Crystal record: Zr5Sn (Cmmm)

Zr5Sn was built from Zr5In (Cmmm) by replacing In by Sn.

The DFT code relaxed the cell in r2SCAN, with the DFT code's soft PAW datasets, plane waves to 500 eV, Gaussian smearing of 0.1 eV. A copy was also relaxed with the hybrid HSE06, PBEsol and the machine-learned potential PET-OMat-S.

Computing times, on virtual CPUs of a shared AMD EPYC server
Method | k-points | One run
r2SCAN | 9×9×8 | 92 s on 1 CPU
PBEsol | 9×9×8 | 62 s on 1 CPU
r2SCAN+SOC | 9×9×8 | 2.7 min on 2 CPUs
HSE06 | 7×7×7 | 44 s on 6 CPUs
PET-OMat-S | n/a | under 1 s on 1 CPU
One run is the wall time to compute the 6-atom cell from scratch, at fixed geometry with those k-points, plus any analysis of its bands, orbitals and charges, which differs between methods.

HSE06 tends to make a metal's bands too wide and its moments too large, so a GGA is often nearer to measurement. The density of states is a broadened average over interpolated bands, and can be 20% or more from the value at the Fermi level itself. A review of the runs doubts the density of states, as the average over energy may be far from the value at the Fermi level itself, and can even change the other way. A review of the runs doubts the density of states from HSE06, as the k-mesh, or the interpolation on it, may be too coarse.

Property | r2SCAN | HSE06 | PBEsol | PET-OMat-S
Formation energy (eV/atom) | −0.261 | −0.247 | −0.279 | −0.242
Volume per atom (Å³) | 22.74 | 22.72 | 21.82 | 22.72
Bulk modulus (GPa) | n/a | n/a | 104 | 92
Density of states at E_F (states/eV per atom) | 1.00 | 0.74 | 1.09 | n/a
Shear modulus (GPa) | n/a | n/a | 36 | 26
Debye temperature from elasticity (K) | n/a | n/a | 265 | 229
Highest phonon at Γ (cm⁻¹) | 200 | 203 | 199 | 180

It has no band gap in r2SCAN, and the states at the Fermi level are mainly Zr d. It has none in HSE06 either.

At 0 K, r2SCAN finds no imaginary vibration at the zone centre.

The crystal is orthorhombic, Cmmm (No. 65), with a = 4.395 Å, b = 14.247 Å, c = 4.357 Å. Its sites are Zr 2a (0, 0, 0), 4i (0, 0.3334, 0), 4j (0, 0.1683, 1/2); Sn 2c (0, 1/2, 1/2).